Relaxed structures: TaPt2

Films of TaPt2 with (001) faces were cut to different thicknesses. Each has the bulk's composition, and bare surfaces. The in-plane lattice was held at the bulk's, and all atoms relaxed.

TaPt2 (I4/mmm), relaxed in LDA (our DFT code):
{"group": "I4/mmm", "cell": {"a": 3.355, "c": 8.33}, "sites": [["Pt", "4e", 0, 0, 0.3374], ["Ta", "2a", 0, 0, 0]]}

TaPt2 (I4/mmm), relaxed in r2SCAN+SOC (our DFT code):
{"group": "I4/mmm", "cell": {"a": 3.386, "c": 8.433}, "sites": [["Pt", "4e", 0, 0, 0.3379], ["Ta", "2a", 0, 0, 0]]}

The (001) surface of TaPt2 (I4/mmm), 4.2 Å film, relaxed in r2SCAN (our DFT code):
3
Lattice="3.3883 0 0 0 3.3883 0 0 0 15.7275" pbc="T T F"
Pt 0 0 6.443
Ta 1.694 1.694 7.864
Pt 0 0 9.284

The (001) surface of TaPt2 (I4/mmm), 4.2 Å film, relaxed in PBEsol (VASP):
3
Lattice="3.3744 0 0 0 3.3744 0 0 0 15.7275" pbc="T T F"
Pt 0 0 6.451
Ta 1.687 1.687 7.864
Pt 0 0 9.276

The (001) surface of TaPt2 (I4/mmm), 4.2 Å film, relaxed in LDA (our DFT code):
3
Lattice="3.3551 0 0 0 3.3551 0 0 0 15.7275" pbc="T T F"
Pt 0 0 6.47
Ta 1.678 1.678 7.864
Pt 0 0 9.257

The (001) surface of TaPt2 (I4/mmm), 4.2 Å film, relaxed in r2SCAN+SOC (our DFT code):
3
Lattice="3.3867 0 0 0 3.3867 0 0 0 15.7275" pbc="T T F"
Pt 0 0 6.455
Ta 1.693 1.693 7.864
Pt 0 0 9.273

The (001) surface of TaPt2 (I4/mmm), 8.4 Å film, relaxed in r2SCAN (our DFT code):
6
Lattice="3.3883 0 0 0 3.3883 0 0 0 19.9288" pbc="T T F"
Pt 0 0 6.554
Ta 1.694 1.694 7.871
Pt 0 0 9.265
Pt 1.694 1.694 10.664
Ta 0 0 12.058
Pt 1.694 1.694 13.375

The (001) surface of TaPt2 (I4/mmm), 8.4 Å film, relaxed in PBEsol (VASP):
6
Lattice="3.3744 0 0 0 3.3744 0 0 0 19.9288" pbc="T T F"
Pt 0 0 6.573
Ta 1.687 1.687 7.879
Pt 0 0 9.275
Pt 1.687 1.687 10.654
Ta 0 0 12.05
Pt 1.687 1.687 13.356

The (001) surface of TaPt2 (I4/mmm), 8.4 Å film, relaxed in LDA (our DFT code):
6
Lattice="3.3551 0 0 0 3.3551 0 0 0 19.9288" pbc="T T F"
Pt 0 0 6.602
Ta 1.678 1.678 7.891
Pt 0 0 9.283
Pt 1.678 1.678 10.645
Ta 0 0 12.037
Pt 1.678 1.678 13.326

The (001) surface of TaPt2 (I4/mmm), 8.4 Å film, relaxed in r2SCAN+SOC (our DFT code):
6
Lattice="3.3867 0 0 0 3.3867 0 0 0 19.9288" pbc="T T F"
Pt 0 0 6.556
Ta 1.693 1.693 7.872
Pt 0 0 9.268
Pt 1.693 1.693 10.661
Ta 0 0 12.057
Pt 1.693 1.693 13.372

The (001) surface of TaPt2 (I4/mmm), 12.6 Å film, relaxed in r2SCAN (our DFT code):
9
Lattice="3.3883 0 0 0 3.3883 0 0 0 24.1301" pbc="T T F"
Pt 0 0 6.532
Ta 1.694 1.694 7.871
Pt 0 0 9.244
Pt 1.694 1.694 10.693
Ta 0 0 12.065
Pt 1.694 1.694 13.437
Pt 0 0 14.886
Ta 1.694 1.694 16.259
Pt 0 0 17.598

The (001) surface of TaPt2 (I4/mmm), 12.6 Å film, relaxed in PBEsol (VASP):
9
Lattice="3.3744 0 0 0 3.3744 0 0 0 24.1301" pbc="T T F"
Pt 0 0 6.563
Ta 1.687 1.687 7.89
Pt 0 0 9.264
Pt 1.687 1.687 10.695
Ta 0 0 12.065
Pt 1.687 1.687 13.435
Pt 0 0 14.866
Ta 1.687 1.687 16.24
Pt 0 0 17.567

The (001) surface of TaPt2 (I4/mmm), 12.6 Å film, relaxed in LDA (our DFT code):
9
Lattice="3.3551 0 0 0 3.3551 0 0 0 24.1301" pbc="T T F"
Pt 0 0 6.607
Ta 1.678 1.678 7.915
Pt 0 0 9.287
Pt 1.678 1.678 10.703
Ta 0 0 12.065
Pt 1.678 1.678 13.427
Pt 0 0 14.843
Ta 1.678 1.678 16.215
Pt 0 0 17.523

The (001) surface of TaPt2 (I4/mmm), 12.6 Å film, relaxed in r2SCAN+SOC (our DFT code):
9
Lattice="3.3867 0 0 0 3.3867 0 0 0 24.1301" pbc="T T F"
Pt 0 0 6.539
Ta 1.693 1.693 7.877
Pt 0 0 9.248
Pt 1.693 1.693 10.691
Ta 0 0 12.065
Pt 1.693 1.693 13.439
Pt 0 0 14.882
Ta 1.693 1.693 16.253
Pt 0 0 17.591

The (001) surface of TaPt2 (I4/mmm), 16.8 Å film, relaxed in r2SCAN (our DFT code):
12
Lattice="3.3883 0 0 0 3.3883 0 0 0 28.3314" pbc="T T F"
Pt 0 0 6.519
Ta 1.694 1.694 7.864
Pt 0 0 9.234
Pt 1.694 1.694 10.681
Ta 0 0 12.061
Pt 1.694 1.694 13.418
Pt 0 0 14.913
Ta 1.694 1.694 16.271
Pt 0 0 17.651
Pt 1.694 1.694 19.098
Ta 0 0 20.467
Pt 1.694 1.694 21.812

The (001) surface of TaPt2 (I4/mmm), 16.8 Å film, relaxed in PBEsol (VASP):
12
Lattice="3.3744 0 0 0 3.3744 0 0 0 28.3314" pbc="T T F"
Pt 0 0 6.562
Ta 1.687 1.687 7.894
Pt 0 0 9.266
Pt 1.687 1.687 10.693
Ta 0 0 12.072
Pt 1.687 1.687 13.426
Pt 0 0 14.905
Ta 1.687 1.687 16.26
Pt 0 0 17.638
Pt 1.687 1.687 19.066
Ta 0 0 20.438
Pt 1.687 1.687 21.769

The (001) surface of TaPt2 (I4/mmm), 16.8 Å film, relaxed in LDA (our DFT code):
12
Lattice="3.3551 0 0 0 3.3551 0 0 0 28.3314" pbc="T T F"
Pt 0 0 6.621
Ta 1.678 1.678 7.934
Pt 0 0 9.303
Pt 1.678 1.678 10.716
Ta 0 0 12.086
Pt 1.678 1.678 13.433
Pt 0 0 14.899
Ta 1.678 1.678 16.245
Pt 0 0 17.616
Pt 1.678 1.678 19.028
Ta 0 0 20.398
Pt 1.678 1.678 21.71

The (001) surface of TaPt2 (I4/mmm), 16.8 Å film, relaxed in r2SCAN+SOC (our DFT code):
12
Lattice="3.3867 0 0 0 3.3867 0 0 0 28.3314" pbc="T T F"
Pt 0 0 6.528
Ta 1.693 1.693 7.872
Pt 0 0 9.241
Pt 1.693 1.693 10.68
Ta 0 0 12.065
Pt 1.693 1.693 13.422
Pt 0 0 14.91
Ta 1.693 1.693 16.267
Pt 0 0 17.651
Pt 1.693 1.693 19.091
Ta 0 0 20.46
Pt 1.693 1.693 21.804
